Relaxed structures: Ba2CuF6

One point defect at a time was put into Ba2CuF6: F vacancy (3-fold site); Cu vacancy; Ba interstitial. The perfect cell has 36 atoms. Its lattice was held, and the atoms relaxed.

A neutral F vacancy (3-fold site) in Ba2CuF6 (Cmce), 36-atom cell, spin-polarized, relaxed in r2SCAN:
35
Lattice="0 5.8297 -5.9252 0 -5.8297 -5.9252 -7.897 2.9149 0" pbc="T T T"
Cu -7.896 2.934 -11.803
F -4.001 1.437 -10.394
F -0.008 -1.081 -10.093
F -1.858 2.779 -9.089
F -6.009 0.022 -8.861
Ba -2.387 -0.016 -8.9
Ba -5.476 2.919 -8.878
Cu -7.896 5.791 -8.902
Cu -7.892 0.028 -8.849
F -7.891 4.086 -7.967
F -3.985 -1.45 -7.427
F -3.883 1.495 -7.389
F -3.867 4.403 -7.392
F -0.016 -1.744 -6.957
F -7.888 6.88 -7.013
Ba -2.446 -2.901 -5.968
F -6.015 2.919 -5.959
F -1.891 0.019 -5.936
Cu -0.007 -0.019 -5.93
Ba -5.466 0.054 -5.945
Ba -2.314 2.928 -5.874
Ba -5.562 5.801 -5.914
F -6.028 -2.707 -5.762
F -1.879 5.98 -5.813
F -7.882 4.527 -4.743
F -3.889 -1.428 -4.433
F -3.942 1.482 -4.42
F -3.97 4.349 -4.447
F -7.894 1.601 -4.019
F -6.027 -0.108 -3.113
Ba -2.343 0.049 -2.958
Ba -5.596 2.945 -2.985
F -1.882 2.915 -2.948
F -0.002 1.164 -1.629
F -4.052 1.474 -1.5

A neutral F vacancy (3-fold site) in Ba2CuF6 (Cmce), 36-atom cell, spin-polarized, relaxed in PBEsol:
35
Lattice="0 5.7927 -5.8944 0 -5.7927 -5.8944 -7.8411 2.8964 0" pbc="T T T"
Cu -0.004 0.026 -11.735
F -3.999 1.428 -10.351
F -0.019 -0.998 -10.023
F -1.85 2.729 -9.092
Ba -2.38 0.001 -8.859
Cu -7.836 5.743 -8.867
Cu -7.837 0.017 -8.798
F -5.957 0.024 -8.812
Ba -5.438 2.914 -8.837
F -7.833 4.043 -7.86
F -3.962 -1.434 -7.393
F -3.857 1.496 -7.355
F -3.82 4.372 -7.361
F -0.015 -1.806 -6.967
F -7.829 6.799 -6.927
Ba -2.445 -2.881 -5.94
F -1.887 0.025 -5.902
Cu -0.006 -0.019 -5.901
Ba -5.42 0.062 -5.911
F -5.96 2.905 -5.919
Ba -5.517 5.747 -5.899
Ba -2.292 2.903 -5.847
F -1.878 5.959 -5.782
F -5.989 -2.647 -5.706
F -7.824 4.553 -4.64
F -3.855 -1.416 -4.413
F -3.908 1.475 -4.401
F -3.93 4.323 -4.431
F -7.833 1.614 -4.029
F -5.965 -0.119 -3.11
Ba -2.331 0.052 -2.955
Ba -5.547 2.931 -2.987
F -1.881 2.891 -2.928
F -0.001 1.078 -1.634
F -4.037 1.466 -1.498

A neutral Cu vacancy in Ba2CuF6 (Cmce), 36-atom cell, spin-polarized, relaxed in r2SCAN:
{"group": "P-1", "cell": {"a": 8.312, "b": 8.312, "c": 8.418, "alpha": 104.06, "beta": 104.06, "gamma": 90.93}, "sites": [["Ba", "2i", 0.1614, 0.691, 0.7035], ["Ba", "2i", 0.17, 0.1605, 0.7081], ["Ba", "2i", 0.316, 0.8371, 0.2916], ["Ba", "2i", 0.325, 0.318, 0.3196], ["Cu", "1c", 0, 0.5, 0], ["Cu", "1d", 0.5, 0, 0], ["Cu", "1e", 0.5, 0.5, 0], ["F", "2i", 0.0007, 0.2821, 0.9827], ["F", "2i", 0.0688, 0.0768, 0.2623], ["F", "2i", 0.0837, 0.5411, 0.2239], ["F", "2i", 0.1246, 0.8706, 0.4909], ["F", "2i", 0.1284, 0.3827, 0.5287], ["F", "2i", 0.2606, 0.5006, 0.9454], ["F", "2i", 0.2744, 0.9728, 0.9937], ["F", "2i", 0.3662, 0.6286, 0.504], ["F", "2i", 0.3826, 0.1248, 0.5208], ["F", "2i", 0.4456, 0.9351, 0.7623], ["F", "2i", 0.4767, 0.2438, 0.9938], ["F", "2i", 0.4943, 0.4429, 0.7718]]}

A neutral Cu vacancy in Ba2CuF6 (Cmce), 36-atom cell, spin-polarized, relaxed in PBEsol:
{"group": "P-1", "cell": {"a": 8.264, "b": 8.264, "c": 8.359, "alpha": 104.06, "beta": 104.06, "gamma": 91.0}, "sites": [["Ba", "2i", 0.1559, 0.6905, 0.7016], ["Ba", "2i", 0.1731, 0.1643, 0.7029], ["Ba", "2i", 0.3126, 0.8313, 0.2924], ["Ba", "2i", 0.3252, 0.3199, 0.3192], ["Cu", "1c", 0, 0.5, 0], ["Cu", "1d", 0.5, 0, 0], ["Cu", "1e", 0.5, 0.5, 0], ["F", "2i", 0.0121, 0.2753, 0.963], ["F", "2i", 0.0706, 0.0847, 0.2626], ["F", "2i", 0.0812, 0.5277, 0.2289], ["F", "2i", 0.1239, 0.8725, 0.4918], ["F", "2i", 0.1298, 0.3839, 0.5297], ["F", "2i", 0.2646, 0.5402, 0.966], ["F", "2i", 0.2829, 0.9528, 0.9977], ["F", "2i", 0.3671, 0.6301, 0.5064], ["F", "2i", 0.3846, 0.1217, 0.5147], ["F", "2i", 0.4425, 0.9444, 0.7668], ["F", "2i", 0.4425, 0.271, 0.0065], ["F", "2i", 0.475, 0.4272, 0.7645]]}
